Relaxed structures: Sn2GeSiO8

One point defect at a time was put into Sn2GeSiO8: O vacancy (site 2 of 4); Sn vacancy (site 1 of 2); Li interstitial. The perfect cell has 24 atoms. Its lattice was held, and the atoms relaxed.

A neutral O vacancy (site 2 of 4) in Sn2GeSiO8 (Cmm2), 24-atom cell, relaxed in PBEsol (VASP):
23
Lattice="-6.4075 0 0 0 0 6.4224 3.2037 6.0272 3.2112" pbc="T T T"
O -3.324 0.105 1.199
O -0.005 2.979 1.895
O 0.055 0.126 2.026
O -1.899 1.576 3.211
Ge 0.023 1.624 3.211
O -4.41 1.731 3.211
Si -3.026 2.832 3.211
O -2.249 4.303 3.211
Sn 0.583 4.528 3.211
O 0.055 0.126 4.397
O -0.005 2.979 4.527
O -3.254 2.923 5.061
O -3.324 0.105 5.224
Sn -0.084 0.009 6.422
Ge -3.31 1.559 6.422
O -5.232 1.669 6.422
O -1.304 1.699 6.422
Si -0.033 2.966 6.422
O -1.183 4.317 6.422
O 1.163 4.356 6.422
Sn -3.197 4.471 6.422
Sn -0.066 6.02 6.422
O -3.254 2.923 7.784

A neutral Sn vacancy (site 1 of 2) in Sn2GeSiO8 (Cmm2), 24-atom cell, spin-polarized, relaxed in PBEsol (VASP):
23
Lattice="-6.4075 0 0 0 0 6.4224 3.2037 6.0272 3.2112" pbc="T T T"
O -3.204 0.149 1.216
O 0 2.897 1.795
O 0 0.133 2.021
O -4.468 1.693 3.211
O -1.94 1.693 3.211
Ge 0 1.692 3.211
Si -3.204 2.939 3.211
O -2.107 4.292 3.211
O 2.107 4.292 3.211
O 0 0.133 4.402
O 0 2.897 4.627
O -3.204 2.901 5.085
O -3.204 0.149 5.206
Sn 0 0.019 6.422
Ge -3.204 1.484 6.422
O -5.162 1.694 6.422
O -1.246 1.694 6.422
Si 0 3.001 6.422
O -1.176 4.327 6.422
O 1.176 4.327 6.422
Sn -3.204 4.48 6.422
Sn 0 6.024 6.422
O -3.204 2.901 7.76

A neutral Li interstitial in Sn2GeSiO8 (Cmm2), 24-atom cell, relaxed in PBEsol (VASP):
{"group": "C2", "cell": {"a": 9.072, "b": 12.054, "c": 6.407, "beta": 134.93}, "sites": [["Ge", "4c", 0.244, 0.1122, 0.5041], ["Li", "2b", 0, 0.5108, 0.5], ["O", "4c", 0.0393, 0.9988, 0.2781], ["O", "4c", 0.041, 0.4993, 0.2671], ["O", "4c", 0.0621, 0.2335, 0.297], ["O", "4c", 0.0645, 0.7324, 0.2974], ["O", "4c", 0.2309, 0.3858, 0.7995], ["O", "4c", 0.2317, 0.8816, 0.7983], ["O", "4c", 0.2329, 0.1037, 0.7882], ["O", "4c", 0.2352, 0.6003, 0.7911], ["Si", "4c", 0.2343, 0.995, 0.9739], ["Sn", "4c", 0.2482, 0.8703, 0.4995], ["Sn", "4c", 0.2487, 0.7399, 0.9973]]}
